Tetragonal Ag12Sn2BiP from first principles

Ag12Sn2BiP was built from Ag6SnSb (P4/mmm) by replacing 50% of the Sb by Bi in an ordered pattern, then replacing Sb by P.

VASP relaxed the cell in r2SCAN, with PBE PAW potentials (P, Ag, Sn_d, Bi_d), a 450 eV cutoff, Gaussian smearing of 0.1 eV. A copy was also relaxed with PBEsol (VASP) and the machine-learned potential MACE-MPA-0.

Computing times, on virtual CPUs of a shared Intel Xeon server
Method | k-points | One run
r2SCAN (VASP) | 5×5×5 | 3.7 min on 4 CPUs
PBEsol (VASP) | 5×5×5 | 2.6 min on 2 CPUs
MACE-MPA-0 | n/a | under 1 s on 1 CPU
One run is the wall time to compute the 16-atom cell from scratch, at fixed geometry with those k-points, plus any analysis of its bands, orbitals and charges, which differs between methods.

The formation energy's elemental references include orthorhombic P. The density of states is a broadened average over interpolated bands, and can be 20% or more from the value at the Fermi level itself. The k-mesh alone can make changes of about 3% in the density of states, so its trend here is hardly resolved.

Formation energy (eV/atom): r2SCAN gives 0.100, PBEsol gives 0.046, MACE-MPA-0 gives 0.059
Volume per atom (Å³): r2SCAN gives 18.76, PBEsol gives 18.05, MACE-MPA-0 gives 19.40
Bulk modulus (GPa): MACE-MPA-0 gives 71
Density of states within 0.4 eV of E_F (states/eV per atom): r2SCAN gives 0.28, PBEsol gives 0.28

It has no band gap in r2SCAN.

At 0 K, MACE-MPA-0 finds it unstable, with imaginary vibration in a supercell of 64 atoms (down to 40i cm⁻¹). In r2SCAN it is unstable against its elements.

data_Ag12Sn2BiP
_symmetry_space_group_name_H-M 'I4/mmm'
_symmetry_Int_Tables_number 139
_cell_length_a 6.055
_cell_length_b 6.055
_cell_length_c 16.373
_cell_angle_alpha 90
_cell_angle_beta 90
_cell_angle_gamma 90
loop_
_atom_site_label
_atom_site_fract_x
_atom_site_fract_y
_atom_site_fract_z
Ag1 0 0.5 0.25
Ag2 0 0.5 0
Ag3 0.2396 0.2396 0.1247
Sn1 0 0 0.2578
Bi1 0 0 0.5
P1 0 0 0